Relaxed structures: MgGeAs2

Films of MgGeAs2 with (010) faces were cut to different thicknesses. Each has the bulk's composition, and bare surfaces. Indices refer to the conventional cell of the ordered crystal (Pna21). The in-plane lattice was held at the bulk's, and all atoms relaxed.

The (010) surface of MgGeAs2 (Pna21), 4.2 Å film, relaxed in PBEsol (VASP):
8
Lattice="6.7222 0 0 0 7.0083 0 0 0 15.2807" pbc="T T F"
As 0.821 0.748 6.097
As 4.399 2.846 6.615
Ge 6.712 2.595 7.222
Mg 2.991 0.794 7.491
Mg 6.352 6.214 7.79
Ge 3.351 4.413 8.059
As 1.038 4.163 8.666
As 4.182 6.261 9.184

The (010) surface of MgGeAs2 (Pna21), 8.4 Å film, relaxed in PBEsol (VASP):
16
Lattice="6.7222 0 0 0 7.0083 0 0 0 19.4736" pbc="T T F"
As 0.611 0.637 6.118
As 4.341 3.155 6.615
Mg 3.025 0.916 6.998
Ge 6.573 2.521 7.217
Mg 0.059 6.494 8.44
As 0.943 4.035 8.72
Ge 3.419 3.963 8.715
As 4.152 6.313 8.732
As 4.152 2.808 10.741
As 0.943 0.531 10.753
Ge 3.419 0.459 10.759
Mg 0.059 2.99 11.033
Ge 6.573 6.025 12.257
Mg 3.025 4.42 12.475
As 4.341 6.659 12.859
As 0.611 4.142 13.356

The (010) surface of MgGeAs2 (Pna21), 12.6 Å film, relaxed in PBEsol (VASP):
24
Lattice="6.7222 0 0 0 7.0083 0 0 0 23.6664" pbc="T T F"
As 0.592 0.508 6.148
As 4.309 3.097 6.618
Mg 2.996 0.855 7.042
Ge 6.553 2.437 7.154
Mg 6.716 6.431 8.489
As 0.94 4.001 8.578
Ge 3.402 3.915 8.722
As 4.101 6.271 8.826
As 4.152 2.757 10.731
As 0.893 0.437 10.775
Ge 3.342 0.449 10.825
Mg 0.052 2.912 10.811
Ge 6.703 6.559 12.841
Mg 3.413 4.096 12.856
As 0.791 4.251 12.936
As 4.254 6.571 12.892
As 0.74 0.737 14.84
Ge 0.041 3.094 14.945
As 4.301 3.007 15.089
Mg 3.354 0.577 15.177
Ge 3.192 4.571 16.512
Mg 6.358 6.153 16.624
As 0.948 3.911 17.048
As 3.953 6.5 17.519
